Relaxed structures: LaRu2SiAs

In LaRu2SiAs, every Ru atom was replaced by Cu, Rh or Ir. Each began in the structure of LaRu2SiAs, and the atoms and the lattice relaxed within its symmetry.

LaRu2SiAs (I4mm), relaxed in AM05 (VASP):
{"group": "I4mm", "cell": {"a": 4.184, "c": 10.055}, "sites": [["As", "2a", 0, 0, 0.6287], ["La", "2a", 0, 0, 0.0004], ["Ru", "4b", 0, 0.5, 0.2521], ["Si", "2a", 0, 0, 0.3611]]}

LaRu2SiAs (I4mm), relaxed in MS-PBEl (VASP):
{"group": "I4mm", "cell": {"a": 4.213, "c": 10.132}, "sites": [["As", "2a", 0, 0, 0.63], ["La", "2a", 0, 0, 0.0004], ["Ru", "4b", 0, 0.5, 0.2519], ["Si", "2a", 0, 0, 0.3601]]}

LaRu2SiAs (I4mm), relaxed in r2SCAN+SOC (our DFT code):
{"group": "I4mm", "cell": {"a": 4.221, "c": 10.219}, "sites": [["As", "2a", 0, 0, 0.6315], ["La", "2a", 0, 0, 0.0005], ["Ru", "4b", 0, 0.5, 0.2525], ["Si", "2a", 0, 0, 0.3574]]}

LaRu2SiAs (I4mm), relaxed in BLYP (SIESTA):
{"group": "I4mm", "cell": {"a": 4.332, "c": 10.48}, "sites": [["As", "2a", 0, 0, 0.6307], ["La", "2a", 0, 0, 0.9993], ["Ru", "4b", 0, 0.5, 0.2538], ["Si", "2a", 0, 0, 0.3568]]}

LaCu2SiAs (I4mm), relaxed in PBEsol (our DFT code) (doubtful: two programs disagree under PBEsol):
{"group": "I4mm", "cell": {"a": 4.159, "c": 9.905}, "sites": [["As", "2a", 0, 0, 0.614], ["Cu", "4b", 0, 0.5, 0.2565], ["La", "2a", 0, 0, 0.0009], ["Si", "2a", 0, 0, 0.3666]]}

LaCu2SiAs (I4mm), relaxed in AM05 (VASP):
{"group": "I4mm", "cell": {"a": 4.155, "c": 9.918}, "sites": [["As", "2a", 0, 0, 0.614], ["Cu", "4b", 0, 0.5, 0.2562], ["La", "2a", 0, 0, 0.0007], ["Si", "2a", 0, 0, 0.3672]]}

LaCu2SiAs (I4mm), relaxed in r2SCAN+SOC (our DFT code):
{"group": "I4mm", "cell": {"a": 4.213, "c": 9.974}, "sites": [["As", "2a", 0, 0, 0.6117], ["Cu", "4b", 0, 0.5, 0.2582], ["La", "2a", 0, 0, 0.0011], ["Si", "2a", 0, 0, 0.365]]}

LaCu2SiAs (I4mm), relaxed in BLYP (SIESTA):
{"group": "I4mm", "cell": {"a": 4.32, "c": 10.306}, "sites": [["As", "2a", 0, 0, 0.6085], ["Cu", "4b", 0, 0.5, 0.2616], ["La", "2a", 0, 0, 0.0005], ["Si", "2a", 0, 0, 0.3622]]}

LaRh2SiAs (I4mm), relaxed in PBEsol (our DFT code):
{"group": "I4mm", "cell": {"a": 4.111, "c": 10.34}, "sites": [["As", "2a", 0, 0, 0.6146], ["La", "2a", 0, 0, 0.9999], ["Rh", "4b", 0, 0.5, 0.2553], ["Si", "2a", 0, 0, 0.3692]]}

LaRh2SiAs (I4mm), relaxed in AM05 (VASP):
{"group": "I4mm", "cell": {"a": 4.104, "c": 10.323}, "sites": [["As", "2a", 0, 0, 0.6147], ["La", "2a", 0, 0, 0.9998], ["Rh", "4b", 0, 0.5, 0.2551], ["Si", "2a", 0, 0, 0.3696]]}

LaRh2SiAs (I4mm), relaxed in r2SCAN+SOC (our DFT code):
{"group": "I4mm", "cell": {"a": 4.152, "c": 10.416}, "sites": [["As", "2a", 0, 0, 0.6144], ["La", "2a", 0, 0, 0.9997], ["Rh", "4b", 0, 0.5, 0.2567], ["Si", "2a", 0, 0, 0.3669]]}

LaRh2SiAs (I4mm), relaxed in BLYP (SIESTA):
{"group": "I4mm", "cell": {"a": 4.29, "c": 10.628}, "sites": [["As", "2a", 0, 0, 0.6139], ["La", "2a", 0, 0, 0.9983], ["Rh", "4b", 0, 0.5, 0.2587], ["Si", "2a", 0, 0, 0.3648]]}

LaIr2SiAs (I4mm), relaxed in MS-PBEl (VASP):
{"group": "I4mm", "cell": {"a": 4.114, "c": 10.474}, "sites": [["As", "2a", 0, 0, 0.6152], ["Ir", "4b", 0, 0.5, 0.255], ["La", "2a", 0, 0, 0.9991], ["Si", "2a", 0, 0, 0.37]]}

LaIr2SiAs (I4mm), relaxed in r2SCAN+SOC (our DFT code):
{"group": "I4mm", "cell": {"a": 4.139, "c": 10.513}, "sites": [["As", "2a", 0, 0, 0.6144], ["Ir", "4b", 0, 0.5, 0.2565], ["La", "2a", 0, 0, 0.9991], ["Si", "2a", 0, 0, 0.3679]]}

LaIr2SiAs (I4mm), relaxed in BLYP (SIESTA):
{"group": "I4mm", "cell": {"a": 4.265, "c": 10.722}, "sites": [["As", "2a", 0, 0, 0.6129], ["Ir", "4b", 0, 0.5, 0.2594], ["La", "2a", 0, 0, 0.9975], ["Si", "2a", 0, 0, 0.3651]]}
